Relaxed structures: Y2Pd3PtGe4

In Y2Pd3PtGe4, one Pd atom in 9 (5-fold site) was replaced by Ni, Cd or In. All runs used one cell of 30 atoms, in which the atoms and the lattice relaxed.

Y2Pd3PtGe4 (C222), relaxed in r2SCAN:
{"group": "C222", "cell": {"a": 5.936, "b": 5.948, "c": 10.371}, "sites": [["Ge", "2c", 0, 0.5, 0.5], ["Ge", "2d", 0, 0, 0.5], ["Ge", "4k", 0.25, 0.25, 0.8659], ["Pd", "2a", 0, 0, 0], ["Pd", "4k", 0.25, 0.25, 0.6333], ["Pt", "2b", 0, 0.5, 0], ["Y", "4k", 0.25, 0.25, 0.2468]]}

Y2Pd3PtGe4 (C222), relaxed in PBEsol:
{"group": "C222", "cell": {"a": 5.873, "b": 5.879, "c": 10.394}, "sites": [["Ge", "2c", 0, 0.5, 0.5], ["Ge", "2d", 0, 0, 0.5], ["Ge", "4k", 0.25, 0.25, 0.8648], ["Pd", "2a", 0, 0, 0], ["Pd", "4k", 0.25, 0.25, 0.6344], ["Pt", "2b", 0, 0.5, 0], ["Y", "4k", 0.25, 0.25, 0.2454]]}

Ni substituting for Pd (5-fold site) in Y2Pd3PtGe4 (C222), 1 in 9, relaxed in r2SCAN:
30
Lattice="4.2084 4.212 0 4.2423 -8.4579 0 0 0 -10.1375" pbc="T T T"
Ge 2.123 -4.231 -8.784
Ge 6.341 -4.24 -8.773
Ge 2.109 -0.004 -8.784
Y 4.237 -6.346 -7.636
Y 4.235 -2.132 -7.589
Y 4.205 2.109 -7.589
Pd 2.151 -4.26 -6.374
Pd 2.08 0.025 -6.374
Pd 6.341 -4.24 -6.35
Ge 2.116 -2.117 -5.088
Ge 4.22 -0.011 -5.082
Ge 4.238 -8.344 -4.99
Ge 6.233 -6.347 -4.991
Ge 4.235 -4.348 -4.99
Ge 6.448 -2.134 -4.991
Pd 4.247 -2.148 -3.793
Pd 4.192 2.125 -3.793
Ni 4.237 -6.346 -3.734
Y 2.131 -4.241 -2.55
Y 2.1 0.007 -2.55
Y 6.341 -4.24 -2.538
Ge 4.237 -6.346 -1.456
Ge 4.223 -2.124 -1.374
Ge 4.217 2.101 -1.374
Pd 4.238 -8.442 -0.024
Pt 6.339 -6.348 -0.023
Pd 4.236 -4.25 -0.024
Pt 2.116 -2.117 -0.001
Pt 6.343 -2.132 -0.023
Pd 4.22 -0.011 -0.008

Ni substituting for Pd (5-fold site) in Y2Pd3PtGe4 (C222), 1 in 9, relaxed in PBEsol:
30
Lattice="4.1652 4.1659 0 4.1846 -8.3512 0 0 0 -10.1731" pbc="T T T"
Pt 2.089 -2.089 -10.172
Ge 2.095 -4.181 -8.803
Ge 6.264 -4.182 -8.789
Ge 2.083 0.002 -8.803
Y 4.181 -6.265 -7.67
Y 4.183 -2.1 -7.63
Y 4.161 2.088 -7.63
Pd 2.122 -4.207 -6.413
Pd 6.264 -4.182 -6.384
Pd 2.056 0.028 -6.413
Ge 2.089 -2.089 -5.108
Ge 4.172 -0.006 -5.106
Ge 4.181 -8.253 -5.007
Ge 6.169 -6.264 -5.006
Ge 4.182 -4.277 -5.007
Ge 6.359 -2.1 -5.006
Pd 4.189 -2.109 -3.786
Pd 4.154 2.096 -3.786
Ni 4.181 -6.265 -3.741
Y 2.103 -4.188 -2.548
Y 6.264 -4.182 -2.542
Y 2.075 0.01 -2.548
Ge 4.181 -6.265 -1.474
Ge 4.171 -2.091 -1.388
Ge 4.172 2.078 -1.388
Pd 4.179 -8.336 -0.024
Pt 6.257 -6.263 -0.026
Pd 4.183 -4.194 -0.024
Pt 6.271 -2.101 -0.026
Pd 4.172 -0.006 -0.003

Cd substituting for Pd (5-fold site) in Y2Pd3PtGe4 (C222), 1 in 9, relaxed in r2SCAN:
30
Lattice="4.2316 4.2324 0 4.2502 -8.4834 0 0 0 -10.3905" pbc="T T T"
Pd 4.232 -4.213 -10.377
Pt 6.341 -2.122 -10.361
Pd 4.238 -0.006 -10.384
Pt 2.135 2.11 -10.361
Pd 4.244 4.201 -10.377
Ge 6.363 -4.248 -9.022
Ge 2.123 -0.01 -8.995
Ge 6.352 -0.002 -8.995
Y 4.247 -6.364 -7.874
Y 4.225 -2.105 -7.882
Y 4.251 2.093 -7.882
Pd 6.363 -4.248 -6.616
Pd 2.136 -0.029 -6.577
Pd 6.339 0.017 -6.577
Ge 4.241 -4.126 -5.282
Ge 6.247 -2.121 -5.288
Ge 2.229 2.109 -5.288
Ge 4.235 4.114 -5.282
Ge 2.122 -2.122 -5.182
Ge 4.238 -0.006 -5.194
Cd 4.247 -6.364 -3.788
Pd 4.235 -2.109 -3.775
Pd 4.24 2.096 -3.775
Y 6.363 -4.248 -2.486
Y 2.155 -0.05 -2.513
Y 6.321 0.037 -2.513
Ge 4.243 -2.117 -1.368
Ge 4.232 2.105 -1.368
Ge 4.247 -6.364 -1.253
Pt 2.122 -2.122 -0.004

Cd substituting for Pd (5-fold site) in Y2Pd3PtGe4 (C222), 1 in 9, relaxed in PBEsol:
30
Lattice="4.1672 4.1703 0 4.2032 -8.3767 0 0 0 -10.4536" pbc="T T T"
Pd 4.176 -4.164 -10.436
Pt 6.254 -2.098 -10.418
Pd 0.015 -0.031 -10.436
Pt 2.104 2.074 -10.418
Ge 6.281 -4.2 -9.064
Ge 2.099 -0.02 -9.035
Ge 6.259 -0.004 -9.035
Y 4.197 -6.286 -7.935
Y 4.171 -2.085 -7.945
Y 4.187 2.061 -7.945
Pd 6.281 -4.2 -6.676
Pd 2.115 -0.038 -6.635
Pd 6.244 0.014 -6.635
Ge 4.186 -4.105 -5.32
Ge 6.189 -2.1 -5.327
Ge 2.169 2.076 -5.327
Ge 4.173 4.081 -5.32
Ge 2.096 -2.097 -5.2
Ge 4.179 -0.012 -5.207
Cd 4.197 -6.286 -3.781
Pd 4.2 -2.11 -3.795
Pd 4.158 2.086 -3.795
Y 6.281 -4.2 -2.46
Y 2.125 -0.051 -2.512
Y 6.233 0.027 -2.512
Ge 4.191 -2.097 -1.399
Ge 4.168 2.073 -1.399
Ge 4.197 -6.286 -1.274
Pt 2.096 -2.097 -0.015
Pd 4.179 -0.012 -0.003

In substituting for Pd (5-fold site) in Y2Pd3PtGe4 (C222), 1 in 9, relaxed in r2SCAN:
30
Lattice="4.248 4.251 0 4.2636 -8.5176 0 0 0 -10.3722" pbc="T T T"
Pd 4.247 -4.229 -10.353
Pd 4.253 -0.005 -10.368
Pd 4.259 4.218 -10.353
Pt 6.361 -2.132 -10.332
Pt 2.145 2.122 -10.332
Ge 6.385 -4.264 -8.999
Ge 2.133 -0.012 -8.983
Ge 6.373 0.001 -8.983
Y 4.261 -6.389 -7.855
Y 4.236 -2.108 -7.895
Y 4.27 2.098 -7.895
Pd 6.385 -4.264 -6.591
Pd 2.16 -0.043 -6.563
Pd 6.347 0.033 -6.563
Ge 4.243 -4.108 -5.301
Ge 6.234 -2.117 -5.308
Ge 2.272 2.107 -5.308
Ge 4.263 4.097 -5.301
Ge 2.129 -2.131 -5.161
Ge 4.253 -0.005 -5.169
In 4.261 -6.389 -3.816
Pd 4.25 -2.118 -3.76
Pd 4.257 2.107 -3.76
Y 6.385 -4.264 -2.453
Y 2.171 -0.059 -2.487
Y 6.335 0.048 -2.487
Ge 4.262 -2.126 -1.355
Ge 4.245 2.116 -1.355
Ge 4.261 -6.389 -1.231
Pt 2.129 -2.131 -0.008

In substituting for Pd (5-fold site) in Y2Pd3PtGe4 (C222), 1 in 9, relaxed in PBEsol:
30
Lattice="4.1886 4.1942 0 4.2187 -8.4185 0 0 0 -10.4203" pbc="T T T"
Pd 4.194 -4.178 -10.398
Pt 6.278 -2.108 -10.372
Pt 2.119 2.088 -10.372
Pd 4.204 4.158 -10.398
Ge 6.308 -4.219 -9.031
Ge 2.11 -0.021 -9.012
Ge 6.287 0.001 -9.012
Y 4.214 -6.316 -7.904
Y 4.186 -2.089 -7.942
Y 4.212 2.069 -7.942
Pd 6.308 -4.219 -6.641
Pd 2.137 -0.051 -6.61
Pd 6.26 0.03 -6.61
Ge 4.193 -4.085 -5.331
Ge 6.18 -2.096 -5.342
Ge 2.217 2.076 -5.342
Ge 4.204 4.065 -5.331
Ge 2.104 -2.107 -5.173
Ge 4.199 -0.01 -5.179
In 4.214 -6.316 -3.796
Pd 4.217 -2.116 -3.776
Pd 4.18 2.096 -3.776
Y 2.141 -0.058 -2.488
Y 6.256 0.038 -2.488
Y 6.308 -4.219 -2.435
Ge 4.212 -2.105 -1.382
Ge 4.185 2.085 -1.382
Ge 4.214 -6.316 -1.237
Pt 2.104 -2.107 -0.019
Pd 4.199 -0.01 -0.005
